Relaxed structures: TiSi2O6

Biaxial strain was applied to TiSi2O6 in the (100) plane. Positive strain is tensile. Indices refer to the conventional cell of the ordered crystal (C222). The atoms and the rest of the lattice relaxed, so that the only stress is the imposed one.

TiSi2O6 (C222), -0.75% biaxial strain in the (100) plane, relaxed in PBEsol (GPAW):
{"group": "C222", "cell": {"a": 5.215, "b": 9.385, "c": 5.798}, "sites": [["O", "4h", 0, 0.2162, 0.5], ["O", "8l", 0.1988, 0.3893, 0.1794], ["Si", "4k", 0.25, 0.25, 0.3415], ["Ti", "2b", 0, 0.5, 0]]}

TiSi2O6 (C222), -1.5% biaxial strain in the (100) plane, relaxed in PBEsol (GPAW):
{"group": "C222", "cell": {"a": 5.255, "b": 9.314, "c": 5.754}, "sites": [["O", "4h", 0, 0.2167, 0.5], ["O", "8l", 0.2004, 0.3903, 0.1798], ["Si", "4k", 0.25, 0.25, 0.3426], ["Ti", "2b", 0, 0.5, 0]]}

TiSi2O6 (C222), -2.25% biaxial strain in the (100) plane, relaxed in PBEsol (GPAW):
{"group": "C222", "cell": {"a": 5.296, "b": 9.243, "c": 5.711}, "sites": [["O", "4h", 0, 0.2172, 0.5], ["O", "8l", 0.2019, 0.3914, 0.1803], ["Si", "4k", 0.25, 0.25, 0.3438], ["Ti", "2b", 0, 0.5, 0]]}

TiSi2O6 (C222), -2.25% biaxial strain in the (100) plane, other dimensions held, relaxed in PBEsol (GPAW):
{"group": "C222", "cell": {"a": 5.175, "b": 9.243, "c": 5.711}, "sites": [["O", "4h", 0, 0.2159, 0.5], ["O", "8l", 0.2068, 0.3917, 0.1783], ["Si", "4k", 0.25, 0.25, 0.3406], ["Ti", "2b", 0, 0.5, 0]]}
